Relaxed structures: KBiO2

Hydrostatic pressure was applied to KBiO2. The atoms and the lattice relaxed at each pressure.

KBiO2 (R-3m), at 5 GPa, relaxed in PBE (VASP):
{"group": "R-3m", "cell": {"a": 3.562, "c": 18.449}, "sites": [["Bi", "3a", 0, 0, 0], ["K", "3b", 0, 0, 0.5], ["O", "6c", 0, 0, 0.2634]]}

KBiO2 (R-3m), at 10 GPa, relaxed in PBE (VASP):
{"group": "R-3m", "cell": {"a": 3.512, "c": 18.051}, "sites": [["Bi", "3a", 0, 0, 0], ["K", "3b", 0, 0, 0.5], ["O", "6c", 0, 0, 0.2618]]}

KBiO2 (R-3m), at 15 GPa, relaxed in PBE (VASP):
{"group": "R-3m", "cell": {"a": 3.471, "c": 17.734}, "sites": [["Bi", "3a", 0, 0, 0], ["K", "3b", 0, 0, 0.5], ["O", "6c", 0, 0, 0.2606]]}
